Crystal record: Mg2CdHg2S2Te3 (Cm)

Mg2CdHg2S2Te3 was modelled from Cd3Hg2S2Te3 (Cm; itself made from CdTe by substitution) by replacing 66.7% of the Cd by Mg in an ordered pattern.

The geometry is from LDA (420 eV cutoff) under symmetry constraints. Single-point runs followed with the hybrid HSE03. Values from the machine-learned potential SevenNet-0 follow a separate relaxation.

Computing times, on virtual CPUs of a shared Intel Xeon (Granite Rapids) server
Method | k-points | One run
LDA | 6×6×4 | 3.7 min on 2 CPUs
r2SCAN | 6×6×4 | 5.5 min on 1 CPU
HSE03 | 3×3×3 | 7.2 min on 2 CPUs
SevenNet-0 | n/a | under 1 s on 1 CPU
One run is the wall time to compute the 10-atom cell from scratch, at fixed geometry with those k-points, plus any analysis of its bands, orbitals and charges, which differs between methods.

Spin-orbit coupling is left out of the properties listed below, though the crystal holds Hg and Te. The formation energy's elemental references include the S8 molecule.

Monoclinic, Cm (No. 8), with a = 22.650 Å, b = 4.350 Å, c = 6.002 Å, β = 105.0°
S 2a (0.4921, 0, 0.251), 2a (0.9053, 0, 0.645)
Mg 2a (0.4116, 0, 0.455), 2a (0.2014, 0, 0.172)
Cd 2a (0.5897, 0, 0.563)
Te 2a (0.3118, 0, 0.071), 2a (0.6993, 0, 0.440), 2a (0.0916, 0, 0.846)
Hg 2a (0.9895, 0, 0.023), 2a (0.8079, 0, 0.785)

Cd has 1 S at 2.50 and 3 Te at 2.75 to 2.77 Å.

Property | Method and value
Band gap (eV) | LDA gives 0.33, HSE03 gives 1.16
Formation energy (eV/atom) | LDA gives −0.573, SevenNet-0 gives −0.568
Volume per atom (Å³) | LDA gives 28.56, SevenNet-0 gives 31.20
Bulk modulus (GPa) | SevenNet-0 gives 38
Harmonic-mean electron mass (m_e) | LDA gives 0.073
Harmonic-mean hole mass (m_e) | LDA gives 0.45

In LDA the gap is nearly direct; the valence edge is mainly Te p.

At 0 K, SevenNet-0 finds no imaginary vibration in a supercell of 20 atoms. Its LDA energy of mixing from Cd3Hg2S2Te3 and Mg3Hg2S2Te3 in the Cm structure is −3 meV/atom.